Relaxed structures: HfWN2

One point defect at a time was put into HfWN2: Hf vacancy; W-on-Hf antisite; W vacancy. The perfect cell has 36 atoms. Its lattice was held, and the atoms relaxed.

A neutral Hf vacancy in HfWN2 (P-6m2), 36-atom cell, relaxed in PBE (VASP):
{"group": "R3m", "cell": {"a": 8.897, "c": 17.258}, "sites": [["Hf", "3a", 0, 0, 0.2775], ["Hf", "3a", 0, 0, 0.6109], ["Hf", "18c", 0.0065, 0.3359, 0.6111], ["N", "9b", 0.2193, 0.4387, 0.7031], ["N", "9b", 0.2194, 0.4387, 0.5201], ["N", "9b", 0.221, 0.442, 0.1871], ["N", "9b", 0.221, 0.4421, 0.0335], ["N", "9b", 0.2219, 0.111, 0.1878], ["N", "9b", 0.2221, 0.4441, 0.3684], ["W", "9b", 0.1102, 0.2204, 0.7804], ["W", "9b", 0.1103, 0.2206, 0.1093], ["W", "9b", 0.1105, 0.2211, 0.4437]]}

A neutral W-on-Hf antisite in HfWN2 (P-6m2), 36-atom cell, relaxed in PBE (VASP):
{"group": "R3m", "cell": {"a": 8.897, "c": 17.258}, "sites": [["Hf", "3a", 0, 0, 0.2778], ["Hf", "3a", 0, 0, 0.6116], ["Hf", "18c", 0.0033, 0.3356, 0.6111], ["N", "9b", 0.2119, 0.1059, 0.8553], ["N", "9b", 0.2133, 0.1066, 0.0332], ["N", "9b", 0.2207, 0.4413, 0.368], ["N", "9b", 0.2217, 0.4433, 0.1883], ["N", "9b", 0.2217, 0.4434, 0.8536], ["N", "9b", 0.2222, 0.1111, 0.3682], ["W", "3a", 0, 0, 0.9446], ["W", "9b", 0.1096, 0.5548, 0.7779], ["W", "9b", 0.1107, 0.5553, 0.4432], ["W", "9b", 0.1109, 0.2218, 0.4454]]}
